Relaxed structures: Hf3Zr3PdSb2

One point defect at a time was put into Hf3Zr3PdSb2: Zr vacancy; Hf-on-Zr antisite. The perfect cell has 27 atoms. Its lattice was held, and the atoms relaxed.

A neutral Zr vacancy in Hf3Zr3PdSb2 (P31m), 27-atom cell, relaxed in r2SCAN:
26
Lattice="3.8949 -6.7462 -3.6907 -7.7898 0 -3.6907 3.8949 6.7462 -3.6907" pbc="T T T"
Zr -1.595 -2.736 -9.222
Pd 0.01 -0.017 -9.222
Zr 3.167 0.013 -9.222
Sb -0.023 -4.507 -7.382
Sb 3.914 -2.234 -7.382
Hf 0.977 -1.691 -7.365
Hf -1.96 -0.009 -7.446
Hf 0.988 1.693 -7.446
Hf -2.91 5.04 -7.392
Hf -2.932 -5.075 -7.341
Sb -3.917 -2.292 -7.318
Hf 5.861 0.002 -7.341
Sb 3.944 2.246 -7.318
Zr 2.306 -3.994 -5.602
Zr -4.627 0.042 -5.551
Pd -0.026 0.045 -5.576
Zr 2.277 4.028 -5.551
Zr -1.523 -2.718 -5.521
Zr 3.116 -0.04 -5.521
Zr -1.595 2.763 -5.464
Sb -3.922 -2.273 -3.746
Hf 0.964 -1.669 -3.696
Hf -1.935 -0.009 -3.68
Hf 0.975 1.672 -3.68
Sb 3.93 2.26 -3.746
Pd 0.013 -0.023 -1.816

A neutral Zr vacancy in Hf3Zr3PdSb2 (P31m), 27-atom cell, relaxed in PBEsol:
26
Lattice="3.8676 -6.6989 -3.6408 -7.7352 0 -3.6408 3.8676 6.6989 -3.6408" pbc="T T T"
Zr -1.584 -2.717 -9.099
Pd 0.015 -0.026 -9.097
Zr 3.145 0.013 -9.099
Sb -0.02 -4.473 -7.284
Sb 3.884 -2.219 -7.284
Hf 0.976 -1.691 -7.263
Hf -1.959 -0.01 -7.345
Hf 0.988 1.692 -7.345
Hf -2.883 4.993 -7.306
Hf -2.904 -5.028 -7.235
Sb -3.89 -2.279 -7.211
Hf 5.807 0.001 -7.235
Sb 3.919 2.23 -7.211
Zr 2.291 -3.968 -5.519
Zr -4.6 0.046 -5.478
Pd -0.024 0.041 -5.5
Zr 2.26 4.007 -5.478
Zr -1.508 -2.699 -5.444
Zr 3.091 -0.043 -5.444
Zr -1.581 2.739 -5.398
Sb -3.897 -2.258 -3.702
Sb 3.904 2.246 -3.702
Hf 0.964 -1.669 -3.634
Hf -1.935 -0.007 -3.635
Hf 0.973 1.672 -3.635
Pd 0.005 -0.009 -1.791

A neutral Hf-on-Zr antisite in Hf3Zr3PdSb2 (P31m), 27-atom cell, relaxed in r2SCAN:
27
Lattice="3.8949 -6.7462 -3.6907 -7.7898 0 -3.6907 3.8949 6.7462 -3.6907" pbc="T T T"
Zr -1.583 -2.739 -9.229
Pd -0.004 0.008 -9.235
Zr 3.163 0.001 -9.229
Hf -1.568 2.717 -9.225
Hf -2.926 -5.064 -7.378
Sb -3.894 -2.25 -7.372
Hf 0.965 -1.671 -7.387
Hf -1.935 0.004 -7.385
Hf 5.849 0.002 -7.378
Hf 0.964 1.678 -7.385
Sb 3.895 2.247 -7.372
Hf -2.925 5.066 -7.394
Zr -1.581 2.739 -5.554
Zr 2.313 -4.005 -5.519
Zr -1.574 -2.738 -5.531
Zr -4.625 0.006 -5.538
Pd 0.003 -0.006 -5.533
Zr 3.158 -0.006 -5.531
Zr 2.307 4.009 -5.538
Sb -3.897 -2.249 -3.699
Hf 0.971 -1.681 -3.673
Hf -1.935 0.001 -3.691
Hf 0.966 1.676 -3.691
Sb -3.89 2.252 -3.69
Sb 3.896 2.25 -3.699
Sb -0.006 4.495 -3.69
Pd -0.002 0.004 -1.842

A neutral Hf-on-Zr antisite in Hf3Zr3PdSb2 (P31m), 27-atom cell, relaxed in PBEsol:
27
Lattice="3.8676 -6.6989 -3.6408 -7.7352 0 -3.6408 3.8676 6.6989 -3.6408" pbc="T T T"
Zr -1.57 -2.716 -9.104
Pd -0.004 0.007 -9.109
Zr 3.137 0.001 -9.104
Hf -1.555 2.693 -9.101
Hf -2.9 -5.019 -7.28
Sb -3.866 -2.233 -7.274
Hf 0.965 -1.671 -7.286
Hf -1.934 0.004 -7.284
Hf 5.796 0.002 -7.28
Hf 0.963 1.677 -7.284
Sb 3.867 2.232 -7.274
Hf -2.899 5.02 -7.292
Zr -1.562 -2.715 -5.457
Zr -4.597 0.006 -5.463
Pd 0.003 -0.005 -5.458
Zr 3.132 -0.005 -5.457
Zr -1.568 2.716 -5.476
Zr 2.293 3.984 -5.463
Zr 2.299 -3.981 -5.447
Sb -3.869 -2.232 -3.648
Hf 0.97 -1.68 -3.626
Hf -1.933 0.001 -3.641
Hf 0.965 1.675 -3.641
Sb -3.863 2.236 -3.641
Sb 3.867 2.234 -3.648
Sb -0.005 4.464 -3.641
Pd -0.002 0.003 -1.819
